Relaxed structures: LiCaUF8

The amount of O in LiCaUF8 was varied, by putting it in place of one F atom (3-fold site) in cells of 22 and 11 atoms. In each cell the atoms and the lattice relaxed.

O substituting for F (3-fold site) in LiCaUF8 (I-4), 6.25% O, spin-polarized, relaxed in PBEsol:
22
Lattice="-2.5776 2.5668 5.3589 2.6204 -2.6791 5.4341 5.222 5.2702 -0.0338" pbc="T T T"
Li 0.023 0.02 0.009
F 1.506 0.898 0.801
F 3.845 4.31 0.81
F 0.887 1.007 3.727
F 4.293 4.135 3.726
F 3.574 6.397 4.516
F 1.673 -1.235 4.588
F 3.601 1.089 4.576
O 1.547 4.132 4.649
U 0.13 5.146 5.314
Li 2.661 2.541 5.351
U 5.232 5.203 5.36
F 1.217 1.607 6.199
F 4.065 3.513 6.195
F 4.186 0.828 6.946
F 4.174 6.097 7.006
F 1.071 -0.946 7.069
F 1.047 4.383 7.133
Ca 0.07 2.553 8.066
Ca 5.247 2.584 8.066
F 1.749 1.432 9.11
F 3.514 3.667 9.097
